Relaxed structures: MoVS4

One point defect at a time was put into MoVS4: S vacancy (next to 3 V); V vacancy. The perfect cell has 24 atoms. Its lattice was held, and the atoms relaxed.

A neutral S vacancy (next to 3 V) in MoVS4 (P-6m2), 24-atom cell, spin-polarized, relaxed in PBE+D3(BJ) (VASP):
{"group": "P3m1", "cell": {"a": 6.287, "c": 11.817}, "sites": [["Mo", "1a", 0, 0, 0.0013], ["Mo", "3d", 0.5, 0, 0.0009], ["S", "1a", 0, 0, 0.5815], ["S", "1b", "1/3", "2/3", 0.1333], ["S", "1b", "1/3", "2/3", 0.8686], ["S", "3d", 0.0037, 0.5019, 0.3741], ["S", "3d", 0.3325, 0.1662, 0.8685], ["S", "3d", 0.3334, 0.1667, 0.1336], ["S", "3d", 0.5001, 0.0003, 0.6325], ["V", "1b", "1/3", "2/3", 0.5034], ["V", "3d", 0.3726, 0.1863, 0.5029]]}

A neutral V vacancy in MoVS4 (P-6m2), 24-atom cell, spin-polarized, relaxed in PBE+D3(BJ) (VASP):
{"group": "P-6m2", "cell": {"a": 6.287, "c": 11.817}, "sites": [["Mo", "1c", "1/3", "2/3", 0], ["Mo", "3j", 0.3332, 0.1666, 0], ["S", "2h", "1/3", "2/3", 0.3768], ["S", "2i", "2/3", "1/3", 0.1325], ["S", "6n", 0.1669, 0.3338, 0.1323], ["S", "6n", 0.3172, 0.1586, 0.3741], ["V", "3k", 0.162, 0.324, 0.5]]}
